Computed properties of Ta2GaB (P63/mmc)

The starting structure is a calculated one from the Open Quantum Materials Database.

How was it computed?
Structure relaxed by r2SCAN in our DFT code. Relaxed separately: the hybrid HSE06 (our DFT code) and PBEsol (our DFT code).

Computing times, on virtual CPUs of a shared AMD EPYC server
Method | k-points | One run
r2SCAN (our DFT code) | 15×15×3 | 47 s on 1 CPU
PBEsol (our DFT code) | 15×15×3 | 30 s on 1 CPU
SCAN (VASP) | 15×15×3 | not given
HSE06 (our DFT code) | 12×12×3 | 40 s on 6 CPUs
HISS+SOC (our DFT code) | 12×12×3 | 89 s on 16 CPUs
One run is the wall time to compute the 8-atom cell from scratch, at fixed geometry with those k-points, plus any analysis of its bands, orbitals and charges, which differs between methods.

The resistivity is only the part that phonons cause in a perfect, ordered crystal, by the Boltzmann equation with harmonic phonons and no thermal expansion. In tests, half of 74 compounds measured 1.1 to 2 times r2SCAN's value, or 1.2 to 2.1 times PBEsol's, in part from their defects. A quarter measured more, carbides often several times as much, and a few about a third less than was computed. Spin-orbit coupling is left out, and can matter with Ta: in tests with Ta, W, Re, Ir and Pt, leaving it out put the resistivity 4 to 36% low. The mean over directions is the inverse of the mean conductivity, and is near a polycrystal's value. HSE06 tends to make a metal's bands too wide and its moments too large, so a GGA is often nearer to measurement.

Where are the atoms?
The crystal is hexagonal (P63/mmc). Its primitive cell in POSCAR format:
Ta2GaB
1.0
3.1834 0 0
-1.5917 2.7569 0
0 0 13.5242
B Ga Ta
2 2 4
Direct
0 0 0
0 0 0.5
0.3333 0.6667 0.25
0.6667 0.3333 0.75
0.3333 0.6667 0.5925
0.6667 0.3333 0.4075
0.6667 0.3333 0.0925
0.3333 0.6667 0.9075

What is known of its stability?
At 0 K, r2SCAN finds no imaginary vibration in a supercell of 400 atoms.

What does the calculation predict?
Method | Formation energy (eV/atom) | Volume per atom (Å³) | Resistivity from phonons at 300 K (mean over directions), in μΩ cm | Bulk modulus (GPa)
r2SCAN | −0.543 | 14.84 | 14.8 | n/a
HSE06 | −0.607 | 14.85 | n/a | n/a
PBEsol | −0.519 | 14.63 | 14.3 | 189

It has no band gap in r2SCAN, and the states at the Fermi level are mainly Ta d. It has none in HSE06 or HISS+SOC either.